Monoclinic Au4TiCu from first principles

This crystal was derived from Au2Cu (I4/mmm) by rearranging the Cu and Au atoms into a pattern of space group Cmcm, then making a 2 + 2 superlattice of Cu and Ti (001) planes ({110} on the underlying tetragonal axes).

Method
PBEsol: plane-wave DFT (VASP), gave the structure
SevenNet-l3i5: machine-learned potential, relaxed for itself

Computing times, on virtual CPUs of a shared Intel Xeon server
Method | k-points | One run
PBEsol (VASP) | 9×9×4 | not given
r2SCAN (VASP) | 9×9×4 | not given
SevenNet-l3i5 | n/a | under 1 s on 1 CPU
PBEsol+DMFT (w2dynamics) | 10×10×4 | 14 min on 16 CPUs
One run is the wall time to compute the 12-atom cell from scratch, at fixed geometry with those k-points, plus any analysis of its bands, orbitals and charges, which differs between methods. DMFT's k-points and times are for primitive cells, which can have fewer atoms, and one run covers its bands and all the iterations of its loop.

The density of states is a broadened average over interpolated bands, and can be 20% or more from the value at the Fermi level itself.

Structure
The crystal is monoclinic, C2/m (No. 12), with a = 12.393 Å, b = 3.767 Å, c = 8.147 Å, β = 91.9°. Its sites are Au 4i (0.2463, 0, 0.124), 4i (0.2538, 0, 0.624), 4i (0.5726, 0, 0.129), 4i (0.4210, 0, 0.379); Ti 4i (0.0895, 0, 0.865); Cu 4i (0.0806, 0, 0.373).

Properties
Method | Formation energy (eV/atom) | Volume per atom (Å³) | Bulk modulus (GPa) | Density of states within 0.4 eV of E_F (states/eV per atom)
PBEsol | −0.221 | 15.84 | n/a | 0.56
SevenNet-l3i5 | −0.228 | 16.87 | 134 | n/a

It has no band gap in PBEsol, and the states at the Fermi level are mainly Ti d and Au d. Dynamical mean-field theory (PBEsol+DMFT in w2dynamics; U = 3.7 eV and J = 0.57 eV on Ti d) describes the paramagnet at 600 K. Such results depend on U and J. The paramagnet is a Fermi liquid. It has a mass enhancement of 1.2 and no large unscreened d moment.

Stability
At 0 K, SevenNet-l3i5 finds no imaginary vibration in a supercell of 48 atoms.